Relaxed structures: In4As3P

In In4As3P, one As atom in 12 was replaced by Si or Ge. All runs used one cell of 32 atoms, in which the atoms and the lattice relaxed.

Si substituting for As in In4As3P (P-43m), 1 in 12, relaxed in PBE (GPAW):
{"group": "I-42m", "cell": {"a": 12.222, "c": 12.221}, "sites": [["As", "2b", 0, 0, 0.5], ["As", "4c", 0, 0.5, 0], ["As", "16j", 0.0011, 0.2497, 0.7504], ["In", "8i", 0.1241, 0.1241, 0.8815], ["In", "8i", 0.127, 0.127, 0.3763], ["In", "16j", 0.1272, 0.3721, 0.1228], ["P", "8i", 0.2498, 0.2498, 0.4992], ["Si", "2a", 0, 0, 0]]}

Ge substituting for As in In4As3P (P-43m), 1 in 12, relaxed in PBE (GPAW):
{"group": "I-42m", "cell": {"a": 12.239, "c": 12.232}, "sites": [["As", "2b", 0, 0, 0.5], ["As", "4c", 0, 0.5, 0], ["As", "16j", 0.0008, 0.25, 0.7502], ["Ge", "2a", 0, 0, 0], ["In", "8i", 0.126, 0.126, 0.88], ["In", "8i", 0.1267, 0.1267, 0.3763], ["In", "16j", 0.1271, 0.3723, 0.1227], ["P", "8i", 0.2492, 0.2492, 0.4995]]}
